Relaxed structures: Fe2Co9Pd

A uniaxial stress strained Fe2Co9Pd along [0001]. Positive strain is tensile. The atoms and the rest of the lattice relaxed, so that the only stress is the imposed one.

Fe2Co9Pd (P3m1), -2% uniaxial strain along [0001], spin-polarized, relaxed in PBEsol (VASP):
{"group": "P3m1", "cell": {"a": 2.511, "c": 23.768}, "sites": [["Co", "1b", "1/3", "2/3", 0.2127], ["Co", "1b", "1/3", "2/3", 0.3807], ["Co", "1b", "1/3", "2/3", 0.5425], ["Co", "1b", "1/3", "2/3", 0.7045], ["Co", "1b", "1/3", "2/3", 0.8662], ["Co", "1c", "2/3", "1/3", 0.1333], ["Co", "1c", "2/3", "1/3", 0.4615], ["Co", "1c", "2/3", "1/3", 0.6235], ["Co", "1c", "2/3", "1/3", 0.7856], ["Fe", "1c", "2/3", "1/3", 0.2972], ["Fe", "1c", "2/3", "1/3", 0.9502], ["Pd", "1b", "1/3", "2/3", 0.0421]]}

Fe2Co9Pd (P3m1), -1% uniaxial strain along [0001], spin-polarized, relaxed in PBEsol (VASP):
{"group": "P3m1", "cell": {"a": 2.504, "c": 24.011}, "sites": [["Co", "1b", "1/3", "2/3", 0.2126], ["Co", "1b", "1/3", "2/3", 0.3811], ["Co", "1b", "1/3", "2/3", 0.5427], ["Co", "1b", "1/3", "2/3", 0.7044], ["Co", "1b", "1/3", "2/3", 0.8658], ["Co", "1c", "2/3", "1/3", 0.1333], ["Co", "1c", "2/3", "1/3", 0.4618], ["Co", "1c", "2/3", "1/3", 0.6236], ["Co", "1c", "2/3", "1/3", 0.7854], ["Fe", "1c", "2/3", "1/3", 0.2974], ["Fe", "1c", "2/3", "1/3", 0.95], ["Pd", "1b", "1/3", "2/3", 0.042]]}

Fe2Co9Pd (P3m1), +1% uniaxial strain along [0001], spin-polarized, relaxed in PBEsol (VASP):
{"group": "P3m1", "cell": {"a": 2.494, "c": 24.496}, "sites": [["Co", "1b", "1/3", "2/3", 0.2123], ["Co", "1b", "1/3", "2/3", 0.3817], ["Co", "1b", "1/3", "2/3", 0.5429], ["Co", "1b", "1/3", "2/3", 0.7042], ["Co", "1b", "1/3", "2/3", 0.8653], ["Co", "1c", "2/3", "1/3", 0.1334], ["Co", "1c", "2/3", "1/3", 0.4621], ["Co", "1c", "2/3", "1/3", 0.6236], ["Co", "1c", "2/3", "1/3", 0.7852], ["Fe", "1c", "2/3", "1/3", 0.2975], ["Fe", "1c", "2/3", "1/3", 0.9498], ["Pd", "1b", "1/3", "2/3", 0.0418]]}

Fe2Co9Pd (P3m1), +2% uniaxial strain along [0001], spin-polarized, relaxed in PBEsol (VASP):
{"group": "P3m1", "cell": {"a": 2.489, "c": 24.738}, "sites": [["Co", "1b", "1/3", "2/3", 0.2122], ["Co", "1b", "1/3", "2/3", 0.382], ["Co", "1b", "1/3", "2/3", 0.5431], ["Co", "1b", "1/3", "2/3", 0.7042], ["Co", "1b", "1/3", "2/3", 0.8651], ["Co", "1c", "2/3", "1/3", 0.1335], ["Co", "1c", "2/3", "1/3", 0.4622], ["Co", "1c", "2/3", "1/3", 0.6236], ["Co", "1c", "2/3", "1/3", 0.7851], ["Fe", "1c", "2/3", "1/3", 0.2976], ["Fe", "1c", "2/3", "1/3", 0.9496], ["Pd", "1b", "1/3", "2/3", 0.0417]]}

Fe2Co9Pd (P3m1), +2% uniaxial strain along [0001], other dimensions held, spin-polarized, relaxed in PBEsol (VASP):
{"group": "P3m1", "cell": {"a": 2.499, "c": 24.738}, "sites": [["Co", "1b", "1/3", "2/3", 0.2121], ["Co", "1b", "1/3", "2/3", 0.3821], ["Co", "1b", "1/3", "2/3", 0.5432], ["Co", "1b", "1/3", "2/3", 0.7042], ["Co", "1b", "1/3", "2/3", 0.8651], ["Co", "1c", "2/3", "1/3", 0.1334], ["Co", "1c", "2/3", "1/3", 0.4622], ["Co", "1c", "2/3", "1/3", 0.6237], ["Co", "1c", "2/3", "1/3", 0.7852], ["Fe", "1c", "2/3", "1/3", 0.2975], ["Fe", "1c", "2/3", "1/3", 0.9496], ["Pd", "1b", "1/3", "2/3", 0.0417]]}
